Mg2MnCoNi4N2 (I4/mmm)

This crystal was built from MgCoNi2N (P4/mmm) by replacing 50% of the Co by Mn in an ordered pattern.

How was it computed?
We optimised the atoms and lattice with plane-wave r2SCAN in VASP, keeping the symmetry. For comparison we relaxed it with PBEsol (VASP).

Computing times, on virtual CPUs of a shared Intel Xeon server
Method | k-points | One run
r2SCAN (VASP) | 7×7×7 | not given
PBEsol (VASP) | 7×7×7 | not given
SCAN (VASP) | 7×7×7 | not given
PBEsol+DMFT (w2dynamics) | 10×10×10 | 21 min on 8 CPUs
One run is the wall time to compute the 10-atom cell from scratch, at fixed geometry with those k-points, plus any analysis of its bands, orbitals and charges, which differs between methods. DMFT's k-points and times are for primitive cells, which can have fewer atoms, and one run covers its bands and all the iterations of its loop.

r2SCAN tends to overstate a metal's moments. The formation energy's elemental references include antiferromagnetic fcc Mn. Bulk Mg2MnCoNi4N2 was computed with parallel spins. At its relaxed geometry under PBEsol, the lower of two antiparallel starts ends about 35 meV per magnetic atom lower, so the moment, gap and stability given are not the ground state's. That test may not hold for r2SCAN, which finds much larger moments.

What does the calculation predict?
Property | r2SCAN | PBEsol
Formation energy (eV/atom) | −0.236 | −0.259
Spin moment per atom (μB) | 0.54 | 0.38
Volume per atom (Å³) | 11.17 | 10.82
Bulk modulus (GPa) | 170 | 176

It has no band gap in r2SCAN. VdW-DF2 in the program VASP disagrees on the volume per atom, giving 12.06 Å³. The hybrid HSE06 in the program VASP has no result, as it failed a test of convergence. Dynamical mean-field theory (PBEsol+DMFT in w2dynamics; U = 8.1 eV and J = 0.88 eV on Co d; U = 6.8 eV and J = 0.76 eV on Mn d; U = 8.9 eV and J = 0.93 eV on Ni d; a static U of 6 eV on N p) describes the paramagnet at 600 K. Such results depend on U and J, and some true Mott insulators stay metals. The paramagnet is a metal whose carriers scatter off the localised d electrons of Mn, so no mass enhancement is given. It has unscreened d moments of up to 3.1 μB.

What is known of its stability?
At 0 K, the machine-learned potential SevenNet-0 finds it unstable, with imaginary vibration at the zone centre (down to 99i cm⁻¹). Its r2SCAN energy of mixing from MgCoNi2N and MgMnNi2N in the P4/mmm structure is +5 meV/atom.

Where are the atoms?
The crystal is tetragonal (I4/mmm). Its primitive cell in fractional coordinates:
a, b, c = 5.396, 5.396, 5.396 Å; α, β, γ = 60.34°, 90.59°, 60.34°
N 0.2526 0.5 0.7526
N 0.7474 0.5 0.2474
Mg 0 0 0
Mg 0.5 0 0.5
Mn 0 0.5 0.5
Co 0.5 0.5 0
Ni 0 0.5 0
Ni 0.5 0.5 0.5
Ni 0.5 0 0
Ni 0 0 0.5